Computed properties of In6GaN2As5 (R3m)

This crystal was modelled from In6GaP2As5 (R3m; itself made from InAs by substitution) by replacing P by N.

We optimised the atoms and lattice with plane-wave PBEsol in VASP, keeping the symmetry. For comparison we relaxed it with the machine-learned potential PET-MAD-S 1.6.

Computing times, on virtual CPUs of a shared server
Method | k-points | One run
PBEsol (VASP) | 8×8×8 | 3.8 min on 16 CPUs
r2SCAN (VASP) | 8×8×8 | 30 min on 12 CPUs
PET-MAD-S 1.6 | n/a | under 1 s on 1 CPU
One run is the wall time to compute the 14-atom cell from scratch, at fixed geometry with those k-points, plus any analysis of its bands, orbitals and charges, which differs between methods.

The density of states is a broadened average over interpolated bands, and can be 20% or more from the value at the Fermi level itself.

The crystal is trigonal (R3m). Its primitive cell in extended XYZ format, in Å:
14
Lattice="2.013 3.4865 0 2.013 -3.4865 0 0 2.3244 -23.4355" pbc="T T T"
N 2.013 3.487 -10.255
N 2.013 1.162 -16.669
Ga 2.013 -1.162 -20.635
As 2.013 -1.162 -23.086
As 2.013 -1.162 -3.323
As 2.013 1.162 -6.999
As 2.013 -1.162 -13.414
As 2.013 3.487 -19.839
In 2.013 -1.162 -0.714
In 2.013 1.162 -4.406
In 2.013 3.487 -8.104
In 2.013 -1.162 -10.778
In 2.013 1.162 -14.509
In 2.013 3.487 -17.177

Property | Method and value
Formation energy (eV/atom) | PBEsol gives 0.010, PET-MAD-S 1.6 gives −0.136
Volume per atom (Å³) | PBEsol gives 23.50, PET-MAD-S 1.6 gives 23.60
Bulk modulus (GPa) | PET-MAD-S 1.6 gives 69
Density of states within 0.4 eV of E_F (states/eV per atom) | PBEsol gives 0.11

It has no band gap in PBEsol. The tight-binding model GFN1-xTB has no result, as it failed a test of convergence.

At 0 K, PET-MAD-S 1.6 finds no imaginary vibration in a supercell of 56 atoms.